Relaxed structures: CrMn2Pt

The amount of Cu in CrMn2Pt was varied, by putting it in place of one Mn atom in cells of 32, 16 and 8 atoms. In each cell the atoms and the lattice relaxed.

CrMn2Pt (P4/mmm), spin-polarized, relaxed in r2SCAN (doubtful):
{"group": "P4/mmm", "cell": {"a": 3.948, "c": 3.691}, "sites": [["Cr", "1a", 0, 0, 0], ["Mn", "2e", 0, 0.5, 0.5], ["Pt", "1c", 0.5, 0.5, 0]]}

Cu substituting for Mn in CrMn2Pt (P4/mmm), 6.25% Cu, spin-polarized, relaxed in PBEsol (doubtful):
{"group": "Immm", "cell": {"a": 7.401, "b": 7.437, "c": 14.41}, "sites": [["Cr", "8l", 0, 0.2487, 0.1287], ["Cr", "8l", 0, 0.2509, 0.3745], ["Cu", "2d", 0, 0.5, 0], ["Mn", "2a", 0, 0, 0], ["Mn", "2b", 0, 0.5, 0.5], ["Mn", "2c", 0, 0, 0.5], ["Mn", "4i", 0, 0, 0.2508], ["Mn", "4j", 0, 0.5, 0.2501], ["Mn", "8k", 0.25, 0.25, 0.25], ["Mn", "8n", 0.2427, 0.2498, 0.5], ["Pt", "8m", 0.2491, 0.5, 0.3748], ["Pt", "8m", 0.2499, 0, 0.375]]}

Cu substituting for Mn in CrMn2Pt (P4/mmm), 12.5% Cu, spin-polarized, relaxed in PBEsol (doubtful):
{"group": "Immm", "cell": {"a": 7.117, "b": 7.56, "c": 7.626}, "sites": [["Cr", "8m", 0.2356, 0, 0.2516], ["Cu", "2b", 0, 0.5, 0.5], ["Mn", "2a", 0, 0, 0], ["Mn", "2c", 0, 0, 0.5], ["Mn", "2d", 0, 0.5, 0], ["Mn", "8l", 0, 0.2656, 0.2512], ["Pt", "8n", 0.2493, 0.2489, 0]]}

Cu substituting for Mn in CrMn2Pt (P4/mmm), 12.5% Cu, spin-polarized, relaxed in r2SCAN (doubtful):
{"group": "Immm", "cell": {"a": 7.363, "b": 7.849, "c": 7.87}, "sites": [["Cr", "8m", 0.2439, 0, 0.2493], ["Cu", "2b", 0, 0.5, 0.5], ["Mn", "2a", 0, 0, 0], ["Mn", "2c", 0, 0, 0.5], ["Mn", "2d", 0, 0.5, 0], ["Mn", "8l", 0, 0.2584, 0.256], ["Pt", "8n", 0.247, 0.2493, 0]]}

Cu substituting for Mn in CrMn2Pt (P4/mmm), 25% Cu, spin-polarized, relaxed in PBEsol (doubtful):
8
Lattice="3.7357 0 3.6139 0 3.7846 3.6139 0 -3.7846 3.6139" pbc="T T T"
Cr 0 0 0
Mn 0 -1.892 1.807
Mn 1.868 0 1.807
Cu 0 1.892 1.807
Pt 1.868 -1.892 3.614
Cr 0 0 3.614
Pt 1.868 1.892 3.614
Mn 1.868 0 5.421
